Relaxed structures: Ca6Pd5Ag

The outermost plane of Ca on both faces of a (010) film of Ca6Pd5Ag was replaced by Sr or La. The film has 24 atoms in its cell. They relaxed, at the in-plane lattice that an earlier step gave it.

A (010) film of Ca6Pd5Ag, about 15 Å thick ({110} on the underlying cubic axes), relaxed in PBEsol:
24
Lattice="6.9708 0 0 0 4.9505 0 0 0 25.4871" pbc="T T F"
Ca 1.705 0 6.379
Ca 5.265 0 6.379
Pd 0 2.475 6.836
Pd 3.485 2.475 6.904
Pd 0 0 8.796
Ag 3.485 0 8.804
Ca 1.688 2.475 9.12
Ca 5.283 2.475 9.12
Ca 1.726 0 11.496
Ca 5.245 0 11.496
Pd 0 2.475 11.623
Pd 3.485 2.475 11.599
Pd 0 0 13.864
Pd 3.485 0 13.888
Ca 1.726 2.475 13.992
Ca 5.245 2.475 13.992
Ca 1.688 0 16.367
Ca 5.283 0 16.367
Pd 0 2.475 16.691
Ag 3.485 2.475 16.683
Pd 3.485 0 18.583
Pd 0 0 18.651
Ca 1.705 2.475 19.108
Ca 5.265 2.475 19.108

A (010) film of Ca6Pd5Ag, about 15 Å thick ({110} on the underlying cubic axes), with Sr for the outermost Ca, relaxed in PBEsol:
24
Lattice="6.9708 0 0 0 4.9505 0 0 0 25.7295" pbc="T T F"
Sr 1.719 0 6.32
Sr 5.252 0 6.32
Pd 0 2.475 6.953
Pd 3.485 2.475 7.029
Pd 0 0 8.939
Ag 3.485 0 8.934
Ca 1.686 2.475 9.246
Ca 5.284 2.475 9.246
Ca 1.725 0 11.613
Ca 5.246 0 11.613
Pd 0 2.475 11.749
Pd 3.485 2.475 11.724
Pd 0 0 13.981
Pd 3.485 0 14.005
Ca 1.725 2.475 14.116
Ca 5.246 2.475 14.116
Ca 1.686 0 16.483
Ca 5.284 0 16.483
Pd 0 2.475 16.791
Ag 3.485 2.475 16.795
Pd 3.485 0 18.701
Pd 0 0 18.776
Sr 1.719 2.475 19.409
Sr 5.252 2.475 19.409

A (010) film of Ca6Pd5Ag, about 15 Å thick ({110} on the underlying cubic axes), with La for the outermost Ca, relaxed in PBEsol:
24
Lattice="6.9708 0 0 0 4.9505 0 0 0 25.7295" pbc="T T F"
La 1.728 0 6.413
La 5.242 0 6.413
Pd 0 2.475 6.781
Pd 3.485 2.475 6.848
Pd 0 0 8.729
Ag 3.485 0 8.963
Ca 1.692 2.475 9.22
Ca 5.279 2.475 9.22
Ca 1.73 0 11.622
Ca 5.241 0 11.622
Pd 3.485 2.475 11.707
Pd 0 2.475 11.755
Pd 0 0 13.975
Pd 3.485 0 14.023
Ca 1.73 2.475 14.107
Ca 5.241 2.475 14.107
Ca 1.692 0 16.51
Ca 5.279 0 16.51
Ag 3.485 2.475 16.767
Pd 0 2.475 17
Pd 0 0 18.949
Pd 3.485 0 18.882
La 1.728 2.475 19.316
La 5.242 2.475 19.316
